Relaxed structures: CaY2Te2Se2

In CaY2Te2Se2, a fraction x of the Y atoms was replaced by Sc. Every composition used one cell of 7 atoms with 2 of these sites, and the atoms and the lattice relaxed.

CaY2Te2Se2 (P2/m), relaxed in RPBE (GPAW):
{"group": "P2/m", "cell": {"a": 7.295, "b": 4.355, "c": 7.489, "beta": 102.3}, "sites": [["Ca", "1g", 0.5, 0, 0.5], ["Se", "2m", 0.2871, 0, 0.7951], ["Te", "2n", 0.2185, 0.5, 0.2619], ["Y", "1a", 0, 0, 0], ["Y", "1e", 0.5, 0.5, 0]]}

CaYScTe2Se2 (P2/m), relaxed in RPBE (GPAW):
{"group": "P2/m", "cell": {"a": 7.059, "b": 4.278, "c": 7.415, "beta": 102.37}, "sites": [["Ca", "1g", 0.5, 0, 0.5], ["Sc", "1a", 0, 0, 0], ["Se", "2m", 0.2747, 0, 0.795], ["Te", "2n", 0.2057, 0.5, 0.2557], ["Y", "1e", 0.5, 0.5, 0]]}
